Relaxed structures: InSe

Biaxial strain was applied to InSe in the (0001) plane. Positive strain is tensile. The atoms and the rest of the lattice relaxed, so that the only stress is the imposed one.

InSe (R3m), relaxed in PBE+D3 (VASP):
{"group": "R3m", "cell": {"a": 4.068, "c": 25.106}, "sites": [["In", "3a", 0, 0, 0.8882], ["In", "3a", 0, 0, 0.9996], ["Se", "3a", 0, 0, 0.1712], ["Se", "3a", 0, 0, 0.3833]]}

InSe (R3m), -0.75% biaxial strain in the (0001) plane, relaxed in PBE+D3(BJ) (GPAW):
{"group": "R3m", "cell": {"a": 3.997, "c": 24.953}, "sites": [["In", "3a", 0, 0, 0.0004], ["In", "3a", 0, 0, 0.1118], ["Se", "3a", 0, 0, 0.6149], ["Se", "3a", 0, 0, 0.8306]]}

InSe (R3m), +0.75% biaxial strain in the (0001) plane, relaxed in PBE+D3(BJ) (GPAW):
{"group": "R3m", "cell": {"a": 4.057, "c": 24.661}, "sites": [["In", "3a", 0, 0, 0.0003], ["In", "3a", 0, 0, 0.8874], ["Se", "3a", 0, 0, 0.1695], ["Se", "3a", 0, 0, 0.385]]}

InSe (R3m), +1.5% biaxial strain in the (0001) plane, relaxed in PBE+D3(BJ) (GPAW):
{"group": "R3m", "cell": {"a": 4.087, "c": 24.508}, "sites": [["In", "3a", 0, 0, 0.113], ["In", "3a", 0, 0, 0.9992], ["Se", "3a", 0, 0, 0.615], ["Se", "3a", 0, 0, 0.8305]]}

InSe (R3m), +1.5% biaxial strain in the (0001) plane, relaxed in PBE+D3 (VASP):
{"group": "R3m", "cell": {"a": 4.129, "c": 24.793}, "sites": [["In", "3a", 0, 0, 0.0004], ["In", "3a", 0, 0, 0.8875], ["Se", "3a", 0, 0, 0.1712], ["Se", "3a", 0, 0, 0.3833]]}

InSe (R3m), +1.5% biaxial strain in the (0001) plane, other dimensions held, relaxed in PBE+D3(BJ) (GPAW) (doubtful):
{"group": "R3m", "cell": {"a": 4.087, "c": 24.812}, "sites": [["In", "3a", 0, 0, 0.1124], ["In", "3a", 0, 0, 0.9998], ["Se", "3a", 0, 0, 0.6159], ["Se", "3a", 0, 0, 0.8296]]}
